CoRhAl (P3m1)

CoRhAl was modelled from CoAgAl (P3m1; itself made from Al by substitution) by replacing Ag by Rh.

Method
We optimised the atoms and lattice with plane-wave PBEsol in GPAW, keeping the symmetry. For comparison we relaxed it with the machine-learned potential SevenNet-0.

Computing times, on virtual CPUs of a shared server
Method | k-points | One run
PBEsol (GPAW) | 15×15×6 | 2.5 min on 2 CPUs
SevenNet-0 | n/a | under 1 s on 1 CPU
One run is the wall time to compute the 3-atom cell from scratch, at fixed geometry with those k-points, plus any analysis of its bands, orbitals and charges, which differs between methods.

The density of states is a broadened average over interpolated bands, and can be 20% or more from the value at the Fermi level itself. The Fermi velocity is from interpolated bands, which at times puts it 10 to 20% too low. The spins were started parallel, and another order may lie lower.

Structure
data_CoRhAl
_symmetry_space_group_name_H-M 'P3m1'
_symmetry_Int_Tables_number 156
_cell_length_a 2.697
_cell_length_b 2.697
_cell_length_c 6.015
_cell_angle_alpha 90
_cell_angle_beta 90
_cell_angle_gamma 120
loop_
_atom_site_label
_atom_site_fract_x
_atom_site_fract_y
_atom_site_fract_z
Al1 0.6667 0.3333 0.6596
Co1 0.3333 0.6667 0.341
Rh1 0 0 0.9994

Stability
At 0 K, SevenNet-0 finds no imaginary vibration in a supercell of 12 atoms.

Properties
Property | PBEsol | SevenNet-0
Formation energy (eV/atom) | −0.248 | −0.205
Spin moment per atom (μB) | 0.35 | n/a
Volume per atom (Å³) | 12.63 | 13.50
Bulk modulus (GPa) | n/a | 165
Density of states at E_F (states/eV per atom) | 0.88 | n/a
Mean Fermi velocity (10⁵ m/s) | 2.9 | n/a

It has no band gap in PBEsol, and the states at the Fermi level are mainly Co d and Rh d.